Relaxed structures: LaNi5

Hydrostatic pressure was applied to LaNi5. The atoms and the lattice relaxed at each pressure.

LaNi5 (P6/mmm), spin-polarized, relaxed in vdW-DF (SIESTA):
{"group": "P6/mmm", "cell": {"a": 5.084, "c": 4.024}, "sites": [["La", "1a", 0, 0, 0], ["Ni", "2c", "1/3", "2/3", 0], ["Ni", "3g", 0, 0.5, 0.5]]}

LaNi5 (P6/mmm), at 4 GPa, spin-polarized, relaxed in PBEsol (GPAW):
{"group": "P6/mmm", "cell": {"a": 4.879, "c": 3.894}, "sites": [["La", "1a", 0, 0, 0], ["Ni", "2c", "1/3", "2/3", 0], ["Ni", "3g", 0, 0.5, 0.5]]}

LaNi5 (P6/mmm), at 4 GPa, spin-polarized, relaxed in LDA (VASP) (doubtful):
{"group": "P6/mmm", "cell": {"a": 4.828, "c": 3.845}, "sites": [["La", "1a", 0, 0, 0], ["Ni", "2c", "1/3", "2/3", 0], ["Ni", "3g", 0, 0.5, 0.5]]}

LaNi5 (P6/mmm), at 4 GPa, spin-polarized, relaxed in vdW-DF (SIESTA):
{"group": "P6/mmm", "cell": {"a": 5.022, "c": 4.006}, "sites": [["La", "1a", 0, 0, 0], ["Ni", "2c", "1/3", "2/3", 0], ["Ni", "3g", 0, 0.5, 0.5]]}

LaNi5 (P6/mmm), at 8 GPa, spin-polarized, relaxed in PBEsol (GPAW):
{"group": "P6/mmm", "cell": {"a": 4.842, "c": 3.868}, "sites": [["La", "1a", 0, 0, 0], ["Ni", "2c", "1/3", "2/3", 0], ["Ni", "3g", 0, 0.5, 0.5]]}

LaNi5 (P6/mmm), at 8 GPa, spin-polarized, relaxed in LDA (VASP) (doubtful):
{"group": "P6/mmm", "cell": {"a": 4.792, "c": 3.824}, "sites": [["La", "1a", 0, 0, 0], ["Ni", "2c", "1/3", "2/3", 0], ["Ni", "3g", 0, 0.5, 0.5]]}

LaNi5 (P6/mmm), at 8 GPa, spin-polarized, relaxed in vdW-DF (SIESTA):
{"group": "P6/mmm", "cell": {"a": 4.977, "c": 3.977}, "sites": [["La", "1a", 0, 0, 0], ["Ni", "2c", "1/3", "2/3", 0], ["Ni", "3g", 0, 0.5, 0.5]]}

LaNi5 (P6/mmm), at 16 GPa, spin-polarized, relaxed in PBEsol (GPAW):
{"group": "P6/mmm", "cell": {"a": 4.776, "c": 3.825}, "sites": [["La", "1a", 0, 0, 0], ["Ni", "2c", "1/3", "2/3", 0], ["Ni", "3g", 0, 0.5, 0.5]]}

LaNi5 (P6/mmm), at 16 GPa, spin-polarized, relaxed in LDA (VASP) (doubtful):
{"group": "P6/mmm", "cell": {"a": 4.73, "c": 3.787}, "sites": [["La", "1a", 0, 0, 0], ["Ni", "2c", "1/3", "2/3", 0], ["Ni", "3g", 0, 0.5, 0.5]]}

LaNi5 (P6/mmm), at 16 GPa, spin-polarized, relaxed in vdW-DF (SIESTA) (doubtful):
{"group": "P6/mmm", "cell": {"a": 4.901, "c": 3.914}, "sites": [["La", "1a", 0, 0, 0], ["Ni", "2c", "1/3", "2/3", 0], ["Ni", "3g", 0, 0.5, 0.5]]}
